Relaxed structures: CrVZrN3

Biaxial strain was applied to CrVZrN3 in the (0001) plane. Positive strain is tensile. The atoms and the rest of the lattice relaxed, so that the only stress is the imposed one.

CrVZrN3 (P3m1), spin-polarized, relaxed in LDA (our DFT code):
{"group": "P3m1", "cell": {"a": 3.013, "c": 7.07}, "sites": [["Cr", "1b", "1/3", "2/3", 0.8198], ["N", "1a", 0, 0, 0.9724], ["N", "1b", "1/3", "2/3", 0.3579], ["N", "1c", "2/3", "1/3", 0.6726], ["V", "1a", 0, 0, 0.5127], ["Zr", "1c", "2/3", "1/3", 0.1646]]}

CrVZrN3 (P3m1), spin-polarized, relaxed in r2SCAN (our DFT code) (doubtful):
{"group": "P3m1", "cell": {"a": 3.083, "c": 7.346}, "sites": [["Cr", "1b", "1/3", "2/3", 0.8266], ["N", "1a", 0, 0, 0.9824], ["N", "1b", "1/3", "2/3", 0.3516], ["N", "1c", "2/3", "1/3", 0.6723], ["V", "1a", 0, 0, 0.4984], ["Zr", "1c", "2/3", "1/3", 0.1685]]}

CrVZrN3 (P3m1), -0.75% biaxial strain in the (0001) plane, spin-polarized, relaxed in PBEsol (VASP):
{"group": "P3m1", "cell": {"a": 3.016, "c": 7.212}, "sites": [["Cr", "1b", "1/3", "2/3", 0.8217], ["N", "1a", 0, 0, 0.9746], ["N", "1b", "1/3", "2/3", 0.3576], ["N", "1c", "2/3", "1/3", 0.6714], ["V", "1a", 0, 0, 0.5082], ["Zr", "1c", "2/3", "1/3", 0.1664]]}

CrVZrN3 (P3m1), -0.75% biaxial strain in the (0001) plane, spin-polarized, relaxed in LDA (our DFT code):
{"group": "P3m1", "cell": {"a": 2.991, "c": 7.121}, "sites": [["Cr", "1b", "1/3", "2/3", 0.8209], ["N", "1a", 0, 0, 0.9716], ["N", "1b", "1/3", "2/3", 0.3585], ["N", "1c", "2/3", "1/3", 0.6721], ["V", "1a", 0, 0, 0.5123], ["Zr", "1c", "2/3", "1/3", 0.1647]]}

CrVZrN3 (P3m1), -0.75% biaxial strain in the (0001) plane, spin-polarized, relaxed in r2SCAN (our DFT code) (doubtful):
{"group": "P3m1", "cell": {"a": 3.059, "c": 7.382}, "sites": [["Cr", "1b", "1/3", "2/3", 0.8269], ["N", "1a", 0, 0, 0.9816], ["N", "1b", "1/3", "2/3", 0.3525], ["N", "1c", "2/3", "1/3", 0.6718], ["V", "1a", 0, 0, 0.4987], ["Zr", "1c", "2/3", "1/3", 0.1685]]}

CrVZrN3 (P3m1), +0.75% biaxial strain in the (0001) plane, spin-polarized, relaxed in PBEsol (VASP):
{"group": "P3m1", "cell": {"a": 3.062, "c": 7.121}, "sites": [["Cr", "1b", "1/3", "2/3", 0.82], ["N", "1a", 0, 0, 0.9766], ["N", "1b", "1/3", "2/3", 0.3566], ["N", "1c", "2/3", "1/3", 0.6726], ["V", "1a", 0, 0, 0.5073], ["Zr", "1c", "2/3", "1/3", 0.1668]]}

CrVZrN3 (P3m1), +0.75% biaxial strain in the (0001) plane, spin-polarized, relaxed in LDA (our DFT code):
{"group": "P3m1", "cell": {"a": 3.036, "c": 7.014}, "sites": [["Cr", "1b", "1/3", "2/3", 0.8186], ["N", "1a", 0, 0, 0.973], ["N", "1b", "1/3", "2/3", 0.3575], ["N", "1c", "2/3", "1/3", 0.6732], ["V", "1a", 0, 0, 0.5135], ["Zr", "1c", "2/3", "1/3", 0.1643]]}

CrVZrN3 (P3m1), +0.75% biaxial strain in the (0001) plane, spin-polarized, relaxed in r2SCAN (our DFT code) (doubtful):
{"group": "P3m1", "cell": {"a": 3.106, "c": 7.314}, "sites": [["Cr", "1b", "1/3", "2/3", 0.8265], ["N", "1a", 0, 0, 0.9832], ["N", "1b", "1/3", "2/3", 0.3506], ["N", "1c", "2/3", "1/3", 0.6728], ["V", "1a", 0, 0, 0.4984], ["Zr", "1c", "2/3", "1/3", 0.1685]]}

CrVZrN3 (P3m1), +1.5% biaxial strain in the (0001) plane, spin-polarized, relaxed in PBEsol (VASP):
{"group": "P3m1", "cell": {"a": 3.084, "c": 7.076}, "sites": [["Cr", "1b", "1/3", "2/3", 0.819], ["N", "1a", 0, 0, 0.9774], ["N", "1b", "1/3", "2/3", 0.3561], ["N", "1c", "2/3", "1/3", 0.6731], ["V", "1a", 0, 0, 0.5075], ["Zr", "1c", "2/3", "1/3", 0.1669]]}

CrVZrN3 (P3m1), +1.5% biaxial strain in the (0001) plane, spin-polarized, relaxed in LDA (our DFT code):
{"group": "P3m1", "cell": {"a": 3.059, "c": 6.959}, "sites": [["Cr", "1b", "1/3", "2/3", 0.8173], ["N", "1a", 0, 0, 0.9736], ["N", "1b", "1/3", "2/3", 0.3569], ["N", "1c", "2/3", "1/3", 0.6737], ["V", "1a", 0, 0, 0.5144], ["Zr", "1c", "2/3", "1/3", 0.1641]]}

CrVZrN3 (P3m1), +1.5% biaxial strain in the (0001) plane, spin-polarized, relaxed in r2SCAN (our DFT code) (doubtful):
{"group": "P3m1", "cell": {"a": 3.129, "c": 7.283}, "sites": [["Cr", "1b", "1/3", "2/3", 0.8264], ["N", "1a", 0, 0, 0.984], ["N", "1b", "1/3", "2/3", 0.3496], ["N", "1c", "2/3", "1/3", 0.6733], ["V", "1a", 0, 0, 0.4984], ["Zr", "1c", "2/3", "1/3", 0.1685]]}

CrVZrN3 (P3m1), +1.5% biaxial strain in the (0001) plane, other dimensions held, spin-polarized, relaxed in PBEsol (VASP):
{"group": "P3m1", "cell": {"a": 3.084, "c": 7.165}, "sites": [["Cr", "1b", "1/3", "2/3", 0.8193], ["N", "1a", 0, 0, 0.9782], ["N", "1b", "1/3", "2/3", 0.3561], ["N", "1c", "2/3", "1/3", 0.6729], ["V", "1a", 0, 0, 0.506], ["Zr", "1c", "2/3", "1/3", 0.1674]]}

CrVZrN3 (P3m1), +1.5% biaxial strain in the (0001) plane, other dimensions held, spin-polarized, relaxed in LDA (our DFT code):
{"group": "P3m1", "cell": {"a": 3.059, "c": 7.07}, "sites": [["Cr", "1b", "1/3", "2/3", 0.8182], ["N", "1a", 0, 0, 0.9748], ["N", "1b", "1/3", "2/3", 0.3568], ["N", "1c", "2/3", "1/3", 0.6735], ["V", "1a", 0, 0, 0.5118], ["Zr", "1c", "2/3", "1/3", 0.1649]]}

CrVZrN3 (P3m1), +1.5% biaxial strain in the (0001) plane, other dimensions held, spin-polarized, relaxed in r2SCAN (our DFT code) (doubtful):
{"group": "P3m1", "cell": {"a": 3.129, "c": 7.348}, "sites": [["Cr", "1b", "1/3", "2/3", 0.8262], ["N", "1a", 0, 0, 0.9847], ["N", "1b", "1/3", "2/3", 0.3491], ["N", "1c", "2/3", "1/3", 0.6735], ["V", "1a", 0, 0, 0.4981], ["Zr", "1c", "2/3", "1/3", 0.1684]]}
